Relaxed structures: Ti5Nb

Biaxial strain was applied to Ti5Nb in the (010) plane. Positive strain is tensile. The atoms and the rest of the lattice relaxed, so that the only stress is the imposed one.

Ti5Nb (Pmmm), -2.4% biaxial strain in the (010) plane, relaxed in PBE (VASP):
{"group": "Pmmm", "cell": {"a": 2.878, "b": 4.155, "c": 8.742}, "sites": [["Nb", "1a", 0, 0, 0], ["Ti", "1h", 0.5, 0.5, 0.5], ["Ti", "2q", 0, 0, 0.3355], ["Ti", "2t", 0.5, 0.5, 0.171]]}

Ti5Nb (Pmmm), -1.2% biaxial strain in the (010) plane, relaxed in PBE (VASP):
{"group": "Pmmm", "cell": {"a": 2.914, "b": 4.048, "c": 8.849}, "sites": [["Nb", "1a", 0, 0, 0], ["Ti", "1h", 0.5, 0.5, 0.5], ["Ti", "2q", 0, 0, 0.3371], ["Ti", "2t", 0.5, 0.5, 0.1714]]}

Ti5Nb (Pmmm), +1.2% biaxial strain in the (010) plane, relaxed in PBE (VASP):
{"group": "Pmmm", "cell": {"a": 2.984, "b": 3.879, "c": 9.064}, "sites": [["Nb", "1a", 0, 0, 0], ["Ti", "1h", 0.5, 0.5, 0.5], ["Ti", "2q", 0, 0, 0.3402], ["Ti", "2t", 0.5, 0.5, 0.1711]]}

Ti5Nb (Pmmm), +2.4% biaxial strain in the (010) plane, relaxed in PBE (VASP):
{"group": "Pmmm", "cell": {"a": 3.02, "b": 3.791, "c": 9.172}, "sites": [["Nb", "1a", 0, 0, 0], ["Ti", "1h", 0.5, 0.5, 0.5], ["Ti", "2q", 0, 0, 0.3417], ["Ti", "2t", 0.5, 0.5, 0.1706]]}

Ti5Nb (Pmmm), +2.4% biaxial strain in the (010) plane, other dimensions held, relaxed in PBE (VASP):
{"group": "Pmmm", "cell": {"a": 3.02, "b": 3.958, "c": 9.172}, "sites": [["Nb", "1a", 0, 0, 0], ["Ti", "1h", 0.5, 0.5, 0.5], ["Ti", "2q", 0, 0, 0.3398], ["Ti", "2t", 0.5, 0.5, 0.1703]]}
